Relaxed structures: MoReS2Se2

Biaxial strain was applied to MoReS2Se2 in the (001) plane. Positive strain is tensile. Indices refer to the conventional cell of the ordered crystal (Pm). The atoms and the rest of the lattice relaxed, so that the only stress is the imposed one.

MoReS2Se2 (Pm), unstable to distortion according to a learned potential, relaxed in PBE+D3(BJ) (VASP):
{"group": "Pm", "cell": {"a": 5.618, "b": 3.147, "c": 12.549, "beta": 91.16}, "sites": [["Mo", "1a", 0.6707, 0, 0.7516], ["Mo", "1b", 0.1695, 0.5, 0.7513], ["Re", "1a", 0.2907, 0, 0.2423], ["Re", "1b", 0.8735, 0.5, 0.243], ["S", "1a", 0.3343, 0, 0.6299], ["S", "1a", 0.6488, 0, 0.1338], ["S", "1b", 0.164, 0.5, 0.1098], ["S", "1b", 0.8443, 0.5, 0.8737], ["Se", "1a", 0.3453, 0, 0.8887], ["Se", "1a", 0.6556, 0, 0.3688], ["Se", "1b", 0.1718, 0.5, 0.3935], ["Se", "1b", 0.8315, 0.5, 0.6136]]}

MoReS2Se2 (Pm), -2.4% biaxial strain in the (001) plane, relaxed in PBE+D3(BJ) (VASP):
{"group": "Pm", "cell": {"a": 5.484, "b": 3.071, "c": 12.711, "beta": 91.07}, "sites": [["Mo", "1a", 0.6696, 0, 0.7519], ["Mo", "1b", 0.1683, 0.5, 0.7515], ["Re", "1a", 0.2943, 0, 0.2416], ["Re", "1b", 0.8714, 0.5, 0.2427], ["S", "1a", 0.3334, 0, 0.6294], ["S", "1a", 0.651, 0, 0.1313], ["S", "1b", 0.1646, 0.5, 0.109], ["S", "1b", 0.843, 0.5, 0.8746], ["Se", "1a", 0.3441, 0, 0.8894], ["Se", "1a", 0.6569, 0, 0.3713], ["Se", "1b", 0.1729, 0.5, 0.3939], ["Se", "1b", 0.8307, 0.5, 0.6134]]}

MoReS2Se2 (Pm), -1.2% biaxial strain in the (001) plane, relaxed in PBE+D3(BJ) (VASP):
{"group": "Pm", "cell": {"a": 5.551, "b": 3.109, "c": 12.63, "beta": 91.12}, "sites": [["Mo", "1a", 0.67, 0, 0.7517], ["Mo", "1b", 0.1688, 0.5, 0.7514], ["Re", "1a", 0.2925, 0, 0.242], ["Re", "1b", 0.8727, 0.5, 0.2429], ["S", "1a", 0.3337, 0, 0.6297], ["S", "1a", 0.65, 0, 0.1326], ["S", "1b", 0.1644, 0.5, 0.1094], ["S", "1b", 0.8436, 0.5, 0.8741], ["Se", "1a", 0.3446, 0, 0.889], ["Se", "1a", 0.6564, 0, 0.37], ["Se", "1b", 0.1724, 0.5, 0.3938], ["Se", "1b", 0.831, 0.5, 0.6135]]}

MoReS2Se2 (Pm), +1.2% biaxial strain in the (001) plane, relaxed in PBE+D3(BJ) (VASP):
{"group": "Pm", "cell": {"a": 5.686, "b": 3.184, "c": 12.469, "beta": 91.19}, "sites": [["Mo", "1a", 0.6706, 0, 0.7515], ["Mo", "1b", 0.1695, 0.5, 0.7512], ["Re", "1a", 0.2901, 0, 0.2426], ["Re", "1b", 0.8746, 0.5, 0.2431], ["S", "1a", 0.3342, 0, 0.6302], ["S", "1a", 0.6485, 0, 0.1348], ["S", "1b", 0.1644, 0.5, 0.1104], ["S", "1b", 0.8443, 0.5, 0.8733], ["Se", "1a", 0.3451, 0, 0.8885], ["Se", "1a", 0.6557, 0, 0.3677], ["Se", "1b", 0.1718, 0.5, 0.393], ["Se", "1b", 0.8313, 0.5, 0.6137]]}

MoReS2Se2 (Pm), +2.4% biaxial strain in the (001) plane, relaxed in PBE+D3(BJ) (VASP):
{"group": "Pm", "cell": {"a": 5.753, "b": 3.222, "c": 12.384, "beta": 91.19}, "sites": [["Mo", "1a", 0.6705, 0, 0.7515], ["Mo", "1b", 0.1695, 0.5, 0.7512], ["Re", "1a", 0.2903, 0, 0.2428], ["Re", "1b", 0.8745, 0.5, 0.2431], ["S", "1a", 0.3342, 0, 0.6304], ["S", "1a", 0.6483, 0, 0.1353], ["S", "1b", 0.1647, 0.5, 0.1112], ["S", "1b", 0.8442, 0.5, 0.8731], ["Se", "1a", 0.3447, 0, 0.8884], ["Se", "1a", 0.6558, 0, 0.367], ["Se", "1b", 0.172, 0.5, 0.3922], ["Se", "1b", 0.8313, 0.5, 0.6138]]}

MoReS2Se2 (Pm), +2.4% biaxial strain in the (001) plane, other dimensions held, relaxed in PBE+D3(BJ) (VASP):
{"group": "Pm", "cell": {"a": 5.753, "b": 3.222, "c": 12.549, "beta": 91.18}, "sites": [["Mo", "1a", 0.6704, 0, 0.7513], ["Mo", "1b", 0.1696, 0.5, 0.7511], ["Re", "1a", 0.29, 0, 0.2431], ["Re", "1b", 0.8749, 0.5, 0.2433], ["S", "1a", 0.334, 0, 0.6317], ["S", "1a", 0.6483, 0, 0.1369], ["S", "1b", 0.1649, 0.5, 0.1128], ["S", "1b", 0.8441, 0.5, 0.8713], ["Se", "1a", 0.3447, 0, 0.8867], ["Se", "1a", 0.6558, 0, 0.3657], ["Se", "1b", 0.1717, 0.5, 0.3909], ["Se", "1b", 0.8315, 0.5, 0.6152]]}
